Relaxed structures: Sn2Si5Ge7

In Sn2Si5Ge7, one Sn atom in 4 was replaced by Al, In or Sb. All runs used one cell of 28 atoms, in which the atoms and the lattice relaxed.

Sn2Si5Ge7 (I-4m2), relaxed in r2SCAN:
{"group": "I-4m2", "cell": {"a": 4.027, "c": 40.123}, "sites": [["Ge", "2c", 0, 0.5, 0.25], ["Ge", "4f", 0, 0.5, 0.1149], ["Ge", "4f", 0, 0.5, 0.5335], ["Ge", "4f", 0, 0.5, 0.6822], ["Si", "2a", 0, 0, 0], ["Si", "4e", 0, 0, 0.1483], ["Si", "4e", 0, 0, 0.2839], ["Sn", "4e", 0, 0, 0.4258]]}

Sn2Si5Ge7 (I-4m2), relaxed in PBEsol:
{"group": "I-4m2", "cell": {"a": 4.023, "c": 40.033}, "sites": [["Ge", "2c", 0, 0.5, 0.25], ["Ge", "4f", 0, 0.5, 0.1149], ["Ge", "4f", 0, 0.5, 0.5335], ["Ge", "4f", 0, 0.5, 0.6823], ["Si", "2a", 0, 0, 0], ["Si", "4e", 0, 0, 0.1483], ["Si", "4e", 0, 0, 0.2839], ["Sn", "4e", 0, 0, 0.4258]]}

Sn2Si5Ge7 (I-4m2), relaxed in HSE06:
{"group": "I-4m2", "cell": {"a": 4.03, "c": 40.144}, "sites": [["Ge", "2c", 0, 0.5, 0.25], ["Ge", "4f", 0, 0.5, 0.1147], ["Ge", "4f", 0, 0.5, 0.5335], ["Ge", "4f", 0, 0.5, 0.6822], ["Si", "2a", 0, 0, 0], ["Si", "4e", 0, 0, 0.1482], ["Si", "4e", 0, 0, 0.2839], ["Sn", "4e", 0, 0, 0.4259]]}

Al substituting for Sn in Sn2Si5Ge7 (I-4m2), 1 in 4, relaxed in r2SCAN:
28
Lattice="-3.9831 3.9842 0 -3.9831 -3.9842 0 1.9915 1.9921 20.2099" pbc="T T T"
Si -3.983 0 0.037
Si 0 0 0.037
Ge -5.975 -0.094 1.399
Ge -1.992 0.094 1.399
Sn -1.992 -1.992 2.999
Al -1.992 1.992 2.997
Ge -4.079 -1.992 4.607
Ge -3.887 1.992 4.607
Si -3.983 0 5.964
Si 0 0 5.963
Ge -5.975 0.008 7.35
Ge -1.991 -0.008 7.35
Si -1.992 -1.992 8.727
Si -1.992 1.992 8.713
Ge -3.98 1.992 10.095
Ge -0.003 1.993 10.095
Si -3.983 0 11.468
Si 0 0 11.465
Ge -1.99 -0.001 12.838
Ge -1.993 3.985 12.838
Si -1.992 -1.992 14.217
Si -1.992 1.992 14.215
Ge -3.983 1.986 15.567
Ge 0 1.999 15.567
Sn -3.983 0 17.24
Sn 0 0 17.217
Ge -1.98 0 18.879
Ge -2.003 3.984 18.879

Al substituting for Sn in Sn2Si5Ge7 (I-4m2), 1 in 4, relaxed in PBEsol:
28
Lattice="-3.9772 3.9771 0 -3.9773 -3.9772 0 1.9886 1.9886 20.1923" pbc="T T T"
Si -3.977 0 0.037
Si 0 0 0.038
Ge -5.966 -0.095 1.399
Ge -1.989 0.095 1.399
Sn -1.989 -1.989 3
Al -1.989 1.989 2.998
Ge -4.075 -1.988 4.604
Ge -3.88 1.988 4.604
Si -3.977 0 5.961
Si 0 0 5.96
Ge -5.966 0.008 7.344
Ge -1.988 -0.008 7.344
Si -1.989 -1.989 8.721
Si -1.989 1.989 8.705
Ge -3.974 1.988 10.085
Ge -0.004 1.989 10.085
Si -3.977 0 11.457
Si 0 0 11.453
Ge -1.986 -0.001 12.825
Ge -1.991 3.978 12.825
Si -1.989 -1.989 14.202
Si -1.989 1.989 14.2
Ge -3.977 1.981 15.551
Ge 0 1.997 15.551
Sn -3.977 0 17.226
Sn 0 0 17.2
Ge -1.976 0 18.864
Ge -2.001 3.977 18.864

Al substituting for Sn in Sn2Si5Ge7 (I-4m2), 1 in 4, relaxed in HSE06:
28
Lattice="-3.9863 3.9877 0 -3.9863 -3.9877 0 1.9931 1.9939 20.2306" pbc="T T T"
Si -3.986 0 0.03
Si 0 0 0.031
Ge -5.979 -0.091 1.394
Ge -1.993 0.091 1.394
Sn -1.993 -1.994 3
Al -1.993 1.994 2.998
Ge -4.08 -1.994 4.614
Ge -3.893 1.994 4.614
Si -3.986 0 5.973
Si 0 0 5.972
Ge -5.98 0.008 7.361
Ge -1.993 -0.008 7.361
Si -1.993 -1.994 8.739
Si -1.993 1.994 8.726
Ge -3.983 1.993 10.108
Ge -0.003 1.994 10.108
Si -3.986 0 11.482
Si 0 0 11.48
Ge -1.992 -0.001 12.854
Ge -1.995 3.989 12.854
Si -1.993 -1.994 14.233
Si -1.993 1.994 14.232
Ge -3.986 1.988 15.586
Ge 0 2 15.586
Sn 0 0 17.234
Sn -3.986 0 17.254
Ge -1.983 0 18.89
Ge -2.004 3.988 18.89

In substituting for Sn in Sn2Si5Ge7 (I-4m2), 1 in 4, relaxed in r2SCAN:
28
Lattice="-3.9965 3.9975 0 -3.9965 -3.9975 0 1.9982 1.9987 20.3478" pbc="T T T"
Ge -5.995 -0.018 1.317
Ge -1.998 0.018 1.317
Sn -1.998 -1.999 3.018
In -1.998 1.999 3.017
Ge -4.015 -1.999 4.722
Ge -3.978 1.999 4.722
Si -3.996 0 6.071
Si 0 0 6.071
Ge -5.994 -0.009 7.455
Ge -1.999 0.009 7.455
Si -1.998 -1.999 8.815
Si -1.998 1.999 8.831
Ge -4 2 10.194
Ge 0.003 1.998 10.194
Si -3.996 0 11.56
Si 0 0 11.564
Ge -2 0.002 12.931
Ge -1.996 3.996 12.931
Si -1.998 -1.999 14.302
Si -1.998 1.999 14.305
Ge -3.997 2.005 15.651
Ge 0.001 1.992 15.651
Sn -3.996 0 17.29
Sn 0 0 17.314
Ge -2.011 0 18.947
Ge -1.986 3.997 18.947
Si -1.998 -1.999 20.312
Si -1.998 1.999 20.312

In substituting for Sn in Sn2Si5Ge7 (I-4m2), 1 in 4, relaxed in PBEsol:
28
Lattice="-3.9897 3.9909 0 -3.9897 -3.9909 0 1.9948 1.9954 20.321" pbc="T T T"
Ge -5.985 -0.02 1.32
Ge -1.995 0.02 1.32
Sn -1.995 -1.995 3.016
In -1.995 1.995 3.014
Ge -4.012 -1.996 4.715
Ge -3.967 1.996 4.715
Si -3.99 0 6.063
Si 0 0 6.064
Ge -5.984 -0.01 7.445
Ge -1.995 0.01 7.445
Si -1.995 -1.995 8.802
Si -1.995 1.995 8.819
Ge -3.994 1.996 10.179
Ge 0.004 1.994 10.179
Si -3.99 0 11.543
Si 0 0 11.548
Ge -1.997 0.002 12.912
Ge -1.992 3.989 12.912
Si -1.995 -1.995 14.28
Si -1.995 1.995 14.284
Ge -3.991 2.003 15.629
Ge 0.001 1.988 15.629
Sn -3.99 0 17.266
Sn 0 0 17.293
Ge -2.009 0 18.925
Ge -1.981 3.991 18.925
Si -1.995 -1.995 20.288
Si -1.995 1.995 20.288

In substituting for Sn in Sn2Si5Ge7 (I-4m2), 1 in 4, relaxed in HSE06:
28
Lattice="-4.0011 4.0002 0 -4.0007 -3.9998 0 2.0004 1.9999 20.3577" pbc="T T T"
Ge -6.001 -0.016 1.315
Ge -2 0.016 1.315
Sn -2 -2 3.02
In -2.001 2 3.018
Ge -4.019 -2 4.724
Ge -3.983 2 4.724
Si -4.001 0 6.073
Si 0 0 6.074
Ge -6.001 -0.009 7.459
Ge -2.001 0.009 7.459
Si -2 -2 8.821
Si -2.001 2 8.836
Ge -4.004 2.001 10.2
Ge 0.003 1.999 10.2
Si -4.001 0 11.568
Si 0 0 11.571
Ge -2.002 0.002 12.939
Ge -1.999 3.999 12.939
Si -2 -2 14.311
Si -2.001 2 14.314
Ge -4.002 2.006 15.662
Ge 0.001 1.994 15.662
Sn -4.001 0 17.299
Sn 0 0 17.321
Ge -2.012 0 18.952
Ge -1.989 4 18.952
Si -2 -2 20.32
Si -2.001 2 20.32

Sb substituting for Sn in Sn2Si5Ge7 (I-4m2), 1 in 4, relaxed in r2SCAN:
28
Lattice="-4.0243 4.0253 0 -4.0329 -4.0339 0 2.0164 2.0169 20.0759" pbc="T T T"
Ge -6.042 0.026 1.314
Ge -2.015 -0.035 1.314
Sn -2.016 -2.017 2.993
Sb -2.012 2.013 2.996
Ge -3.997 -2.019 4.668
Ge -4.06 2.01 4.668
Si -4.029 -0.004 5.995
Si 0 0 5.995
Ge -6.042 0 7.346
Ge -2.015 -0.009 7.346
Si -2.016 -2.017 8.7
Si -2.012 2.013 8.694
Ge -4.026 2.011 10.044
Ge 0.002 2.014 10.044
Si -4.029 -0.004 11.392
Si 0 0 11.392
Ge -2.014 -0.002 12.745
Ge -2.01 4.027 12.745
Si -2.016 -2.017 14.102
Si -2.012 2.013 14.103
Ge -4.027 2.007 15.438
Ge 0.003 2.018 15.438
Sn -4.029 -0.004 17.076
Sn 0 0 17.064
Ge -2.006 -0.002 18.714
Ge -2.019 4.027 18.714
Si -2.016 -2.017 20.05
Si -2.012 2.013 20.049

Sb substituting for Sn in Sn2Si5Ge7 (I-4m2), 1 in 4, relaxed in PBEsol:
28
Lattice="-4.021 4.0224 0 -4.0291 -4.0305 0 2.0146 2.0152 20.0239" pbc="T T T"
Ge -6.037 0.026 1.311
Ge -2.013 -0.035 1.311
Sn -2.015 -2.015 2.986
Sb -2.011 2.011 2.988
Ge -3.994 -2.017 4.658
Ge -4.056 2.009 4.658
Si -4.025 -0.004 5.984
Si 0 0 5.983
Ge -6.038 0.002 7.33
Ge -2.013 -0.01 7.33
Si -2.015 -2.015 8.681
Si -2.011 2.011 8.671
Ge -4.022 2.009 10.019
Ge 0.001 2.013 10.019
Si -4.025 -0.004 11.361
Si 0 0 11.361
Ge -2.012 -0.002 12.71
Ge -2.009 4.025 12.71
Si -2.015 -2.015 14.063
Si -2.011 2.011 14.062
Ge -4.023 2.004 15.394
Ge 0.002 2.018 15.394
Sn -4.025 -0.004 17.033
Sn 0 0 17.015
Ge -2.001 -0.002 18.665
Ge -2.02 4.024 18.665
Si -2.015 -2.015 19.999
Si -2.011 2.011 19.998

Sb substituting for Sn in Sn2Si5Ge7 (I-4m2), 1 in 4, relaxed in HSE06:
28
Lattice="-4.0257 4.029 0 -4.0333 -4.0366 0 2.0167 2.0183 20.09" pbc="T T T"
Ge -6.044 0.028 1.32
Ge -2.015 -0.035 1.32
Sn -2.017 -2.018 2.994
Sb -2.013 2.015 2.996
Ge -3.997 -2.02 4.664
Ge -4.062 2.013 4.664
Si -4.03 -0.004 5.993
Si 0 0 5.993
Ge -6.043 0.001 7.345
Ge -2.016 -0.009 7.345
Si -2.017 -2.018 8.701
Si -2.013 2.015 8.695
Ge -4.027 2.013 10.05
Ge 0.002 2.016 10.05
Si -4.03 -0.004 11.399
Si 0 0 11.4
Ge -2.016 -0.001 12.757
Ge -2.01 4.03 12.757
Si -2.017 -2.018 14.116
Si -2.013 2.015 14.117
Ge -4.029 2.011 15.457
Ge 0.003 2.018 15.457
Sn -4.03 -0.004 17.09
Sn 0 0 17.083
Ge -2.007 -0.001 18.727
Ge -2.018 4.03 18.727
Si -2.017 -2.018 20.067
Si -2.013 2.015 20.067
